Computed properties of Sr3BAsO3 (P63/mmc)

This crystal was modelled from Ba3BAsO3 (P63/mmc) by replacing Ba by Sr.

We optimised the atoms and lattice with plane-wave PBE in our DFT code, keeping the symmetry. We then ran the hybrid HSE06@PBE (GPAW) and r2SCAN+D3(BJ)-ATM (our DFT code) on the result. For comparison we relaxed it with the machine-learned potential MACE-MPA-0.

Computing times, on virtual CPUs of a shared Intel Xeon (Granite Rapids) server
Method | k-points | One run
PBE (our DFT code) | 6×6×2 | 24 s on 1 CPU
r2SCAN+D3(BJ)-ATM (our DFT code) | 6×6×2 | 52 s on 1 CPU
HSE06@PBE (GPAW) | 3×3×1 | not given
MACE-MPA-0 | n/a | under 1 s on 1 CPU
One run is the wall time to compute the 16-atom cell from scratch, at fixed geometry with those k-points, plus any analysis of its bands, orbitals and charges, which differs between methods.

data_Sr3BAsO3
_symmetry_space_group_name_H-M 'P63/mmc'
_symmetry_Int_Tables_number 194
_cell_length_a 5.322
_cell_length_b 5.322
_cell_length_c 13.066
_cell_angle_alpha 90
_cell_angle_beta 90
_cell_angle_gamma 120
loop_
_atom_site_label
_atom_site_fract_x
_atom_site_fract_y
_atom_site_fract_z
B1 0.6667 0.3333 0.25
O1 0.516 0.0319 0.25
As1 0 0 0
Sr1 0.3333 0.6667 0.1037
Sr2 0 0 0.25

B has 3 O at 1.39 Å.

At 0 K, PBE finds no imaginary vibration at the zone centre.

Property | Method and value
Band gap (eV) | PBE gives 1.91, HSE06@PBE gives 2.65, r2SCAN+D3(BJ)-ATM gives 2.40
Formation energy (eV/atom) | PBE gives −2.358, MACE-MPA-0 gives −2.466
Volume per atom (Å³) | PBE gives 20.03, MACE-MPA-0 gives 19.72
Bulk modulus (GPa) | PBE gives 54, MACE-MPA-0 gives 58
Harmonic-mean electron mass (m_e) | PBE gives 0.255, r2SCAN+D3(BJ)-ATM gives 0.276
Shear modulus (GPa) | PBE gives 36, MACE-MPA-0 gives 40

In PBE the gap is indirect; the valence edge is mainly As p; the conduction edge is mainly As s and Sr s.